Relaxed structures: TiMnPtAl

In TiMnPtAl, one Ti atom in 8 was replaced by Sc, V or Ta. All runs used one cell of 32 atoms, in which the atoms and the lattice relaxed.

Sc substituting for Ti in TiMnPtAl (F-43m), 1 in 8, spin-polarized, relaxed in r2SCAN (doubtful):
{"group": "F-43m", "cell": {"a": 12.07}, "sites": [["Al", "4c", 0.25, 0.25, 0.25], ["Al", "4d", 0.25, 0.25, 0.75], ["Al", "24f", 0, 0, 0.2505], ["Mn", "16e", 0.1248, 0.1248, 0.6248], ["Mn", "16e", 0.1278, 0.1278, 0.1278], ["Pt", "16e", 0.1248, 0.1248, 0.3752], ["Pt", "16e", 0.1266, 0.1266, 0.8734], ["Sc", "4a", 0, 0, 0], ["Ti", "4b", 0, 0, 0.5], ["Ti", "24g", 0.0002, 0.25, 0.25]]}

Sc substituting for Ti in TiMnPtAl (F-43m), 1 in 8, spin-polarized, relaxed in PBEsol:
{"group": "F-43m", "cell": {"a": 12.003}, "sites": [["Al", "4c", 0.25, 0.25, 0.25], ["Al", "4d", 0.25, 0.25, 0.75], ["Al", "24f", 0, 0, 0.2505], ["Mn", "16e", 0.1249, 0.1249, 0.6249], ["Mn", "16e", 0.1277, 0.1277, 0.1277], ["Pt", "16e", 0.1248, 0.1248, 0.3752], ["Pt", "16e", 0.1265, 0.1265, 0.8735], ["Sc", "4a", 0, 0, 0], ["Ti", "4b", 0, 0, 0.5], ["Ti", "24g", 0.0004, 0.25, 0.25]]}

Sc substituting for Ti in TiMnPtAl (F-43m), 1 in 8, spin-polarized, relaxed in r2SCAN+rVV10 (doubtful):
{"group": "F-43m", "cell": {"a": 12.328}, "sites": [["Al", "4c", 0.25, 0.25, 0.25], ["Al", "4d", 0.25, 0.25, 0.75], ["Al", "24f", 0, 0, 0.2496], ["Mn", "16e", 0.1241, 0.1241, 0.6241], ["Mn", "16e", 0.1279, 0.1279, 0.1279], ["Pt", "16e", 0.1242, 0.1242, 0.3758], ["Pt", "16e", 0.1266, 0.1266, 0.8734], ["Sc", "4a", 0, 0, 0], ["Ti", "4b", 0, 0, 0.5], ["Ti", "24g", 0.0013, 0.25, 0.25]]}

V substituting for Ti in TiMnPtAl (F-43m), 1 in 8, relaxed in r2SCAN:
{"group": "F-43m", "cell": {"a": 12.011}, "sites": [["Al", "4c", 0.25, 0.25, 0.25], ["Al", "4d", 0.25, 0.25, 0.75], ["Al", "24f", 0, 0, 0.2497], ["Mn", "16e", 0.1221, 0.1221, 0.1221], ["Mn", "16e", 0.1247, 0.1247, 0.6247], ["Pt", "16e", 0.1249, 0.1249, 0.8751], ["Pt", "16e", 0.1255, 0.1255, 0.3745], ["Ti", "4b", 0, 0, 0.5], ["Ti", "24g", 0.0002, 0.25, 0.75], ["V", "4a", 0, 0, 0]]}

V substituting for Ti in TiMnPtAl (F-43m), 1 in 8, relaxed in PBEsol:
{"group": "F-43m", "cell": {"a": 11.947}, "sites": [["Al", "4c", 0.25, 0.25, 0.25], ["Al", "4d", 0.25, 0.25, 0.75], ["Al", "24f", 0, 0, 0.2497], ["Mn", "16e", 0.1221, 0.1221, 0.1221], ["Mn", "16e", 0.1249, 0.1249, 0.6249], ["Pt", "16e", 0.1249, 0.1249, 0.8751], ["Pt", "16e", 0.1254, 0.1254, 0.3746], ["Ti", "4b", 0, 0, 0.5], ["Ti", "24g", 0.0004, 0.25, 0.75], ["V", "4a", 0, 0, 0]]}

V substituting for Ti in TiMnPtAl (F-43m), 1 in 8, relaxed in r2SCAN+rVV10:
{"group": "F-43m", "cell": {"a": 11.981}, "sites": [["Al", "4c", 0.25, 0.25, 0.25], ["Al", "4d", 0.25, 0.25, 0.75], ["Al", "24f", 0, 0, 0.2497], ["Mn", "16e", 0.1221, 0.1221, 0.1221], ["Mn", "16e", 0.1247, 0.1247, 0.6247], ["Pt", "16e", 0.1249, 0.1249, 0.8751], ["Pt", "16e", 0.1255, 0.1255, 0.3745], ["Ti", "4b", 0, 0, 0.5], ["Ti", "24g", 0.0002, 0.25, 0.75], ["V", "4a", 0, 0, 0]]}

Ta substituting for Ti in TiMnPtAl (F-43m), 1 in 8, relaxed in r2SCAN:
{"group": "F-43m", "cell": {"a": 12.065}, "sites": [["Al", "4c", 0.25, 0.25, 0.25], ["Al", "4d", 0.25, 0.25, 0.75], ["Al", "24f", 0, 0, 0.2513], ["Mn", "16e", 0.1247, 0.1247, 0.1247], ["Mn", "16e", 0.125, 0.125, 0.625], ["Pt", "16e", 0.1254, 0.1254, 0.3746], ["Pt", "16e", 0.1263, 0.1263, 0.8737], ["Ta", "4a", 0, 0, 0], ["Ti", "4b", 0, 0, 0.5], ["Ti", "24g", 0.0001, 0.25, 0.25]]}

Ta substituting for Ti in TiMnPtAl (F-43m), 1 in 8, relaxed in PBEsol:
{"group": "F-43m", "cell": {"a": 12.0}, "sites": [["Al", "4c", 0.25, 0.25, 0.25], ["Al", "4d", 0.25, 0.25, 0.75], ["Al", "24f", 0, 0, 0.2512], ["Mn", "16e", 0.1248, 0.1248, 0.1248], ["Mn", "16e", 0.1252, 0.1252, 0.6251], ["Pt", "16e", 0.1252, 0.1252, 0.3748], ["Pt", "16e", 0.1264, 0.1264, 0.8736], ["Ta", "4a", 0, 0, 0], ["Ti", "4b", 0, 0, 0.5], ["Ti", "24g", 0.0001, 0.25, 0.25]]}

Ta substituting for Ti in TiMnPtAl (F-43m), 1 in 8, relaxed in r2SCAN+rVV10:
{"group": "F-43m", "cell": {"a": 12.034}, "sites": [["Al", "4c", 0.25, 0.25, 0.25], ["Al", "4d", 0.25, 0.25, 0.75], ["Al", "24f", 0, 0, 0.2513], ["Mn", "16e", 0.1247, 0.1247, 0.1247], ["Mn", "16e", 0.125, 0.125, 0.625], ["Pt", "16e", 0.1254, 0.1254, 0.3746], ["Pt", "16e", 0.1263, 0.1263, 0.8737], ["Ta", "4a", 0, 0, 0], ["Ti", "4b", 0, 0, 0.5], ["Ti", "24g", 0.0002, 0.25, 0.25]]}
